Relaxed structures: HfZr6In

One point defect at a time was put into HfZr6In: Zr vacancy (next to 4 Hf and 8 Zr); In vacancy; In interstitial. The perfect cell has 32 atoms. Its lattice was held, and the atoms relaxed.

HfZr6In (P4/mmm), relaxed in r2SCAN:
{"group": "P4/mmm", "cell": {"a": 4.475, "c": 9.128}, "sites": [["Hf", "1a", 0, 0, 0], ["In", "1b", 0, 0, 0.5], ["Zr", "1c", 0.5, 0.5, 0], ["Zr", "1d", 0.5, 0.5, 0.5], ["Zr", "4i", 0, 0.5, 0.2479]]}

HfZr6In (P4/mmm), relaxed in PBEsol:
{"group": "P4/mmm", "cell": {"a": 4.416, "c": 8.997}, "sites": [["Hf", "1a", 0, 0, 0], ["In", "1b", 0, 0, 0.5], ["Zr", "1c", 0.5, 0.5, 0], ["Zr", "1d", 0.5, 0.5, 0.5], ["Zr", "4i", 0, 0.5, 0.2477]]}

A neutral Zr vacancy (next to 4 Hf and 8 Zr) in HfZr6In (P4/mmm), 32-atom cell, relaxed in r2SCAN:
{"group": "I4/mmm", "cell": {"a": 8.951, "c": 18.256}, "sites": [["Hf", "8h", 0.2482, 0.2482, 0.5], ["In", "8f", 0.25, 0.25, 0.25], ["Zr", "2b", 0, 0, 0.5], ["Zr", "4c", 0, 0.5, 0], ["Zr", "4d", 0, 0.5, 0.25], ["Zr", "4e", 0, 0, 0.2511], ["Zr", "16n", 0, 0.2476, 0.124], ["Zr", "16n", 0, 0.2523, 0.3763]]}

A neutral Zr vacancy (next to 4 Hf and 8 Zr) in HfZr6In (P4/mmm), 32-atom cell, relaxed in PBEsol:
{"group": "I4/mmm", "cell": {"a": 8.831, "c": 17.994}, "sites": [["Hf", "8h", 0.2493, 0.2493, 0.5], ["In", "8f", 0.25, 0.25, 0.25], ["Zr", "2b", 0, 0, 0.5], ["Zr", "4c", 0, 0.5, 0], ["Zr", "4d", 0, 0.5, 0.25], ["Zr", "4e", 0, 0, 0.2505], ["Zr", "16n", 0, 0.247, 0.1232], ["Zr", "16n", 0, 0.2523, 0.376]]}

A neutral In vacancy in HfZr6In (P4/mmm), 32-atom cell, relaxed in r2SCAN:
{"group": "I4/mmm", "cell": {"a": 8.951, "c": 18.256}, "sites": [["Hf", "4d", 0, 0.5, 0.25], ["Hf", "4e", 0, 0, 0.2499], ["In", "2b", 0, 0, 0.5], ["In", "4c", 0, 0.5, 0], ["Zr", "8f", 0.25, 0.25, 0.25], ["Zr", "8h", 0.2477, 0.2477, 0.5], ["Zr", "16n", 0, 0.2486, 0.1265], ["Zr", "16n", 0, 0.2513, 0.3746]]}

A neutral In vacancy in HfZr6In (P4/mmm), 32-atom cell, relaxed in PBEsol:
{"group": "I4/mmm", "cell": {"a": 8.831, "c": 17.994}, "sites": [["Hf", "4d", 0, 0.5, 0.25], ["Hf", "4e", 0, 0, 0.25], ["In", "2b", 0, 0, 0.5], ["In", "4c", 0, 0.5, 0], ["Zr", "8f", 0.25, 0.25, 0.25], ["Zr", "8h", 0.2497, 0.2497, 0.5], ["Zr", "16n", 0, 0.2485, 0.1263], ["Zr", "16n", 0, 0.2511, 0.3748]]}

A neutral In interstitial in HfZr6In (P4/mmm), 32-atom cell, relaxed in r2SCAN:
{"group": "Imm2", "cell": {"a": 8.951, "b": 18.256, "c": 8.951}, "sites": [["Hf", "2a", 0, 0, 0.0025], ["Hf", "2a", 0, 0, 0.6591], ["Hf", "2b", 0, 0.5, 0.4981], ["Hf", "2b", 0, 0.5, 0.9977], ["In", "2a", 0, 0, 0.3607], ["In", "4d", 0, 0.246, 0.4994], ["In", "4d", 0, 0.2616, 0.9998], ["Zr", "4c", 0.2202, 0.5, 0.2667], ["Zr", "4c", 0.2206, 0.5, 0.7294], ["Zr", "4d", 0, 0.1387, 0.2188], ["Zr", "4d", 0, 0.1394, 0.7788], ["Zr", "4d", 0, 0.3723, 0.7547], ["Zr", "4d", 0, 0.3724, 0.244], ["Zr", "8e", 0.2297, 0.1139, 0.5006], ["Zr", "8e", 0.2455, 0.3734, 0.5002], ["Zr", "8e", 0.2492, 0.2495, 0.2487]]}

A neutral In interstitial in HfZr6In (P4/mmm), 32-atom cell, relaxed in PBEsol:
{"group": "Imm2", "cell": {"a": 8.831, "b": 17.994, "c": 8.831}, "sites": [["Hf", "2a", 0, 0, 0.0036], ["Hf", "2a", 0, 0, 0.6594], ["Hf", "2b", 0, 0.5, 0.4952], ["Hf", "2b", 0, 0.5, 0.9993], ["In", "2a", 0, 0, 0.36], ["In", "4d", 0, 0.2446, 0.4998], ["In", "4d", 0, 0.262, 0.9994], ["Zr", "4c", 0.2182, 0.5, 0.7286], ["Zr", "4c", 0.222, 0.5, 0.2677], ["Zr", "4d", 0, 0.1389, 0.7797], ["Zr", "4d", 0, 0.1394, 0.2194], ["Zr", "4d", 0, 0.3713, 0.2463], ["Zr", "4d", 0, 0.3714, 0.7524], ["Zr", "8e", 0.2305, 0.1139, 0.4994], ["Zr", "8e", 0.2438, 0.3719, 0.5009], ["Zr", "8e", 0.2492, 0.2499, 0.2488]]}
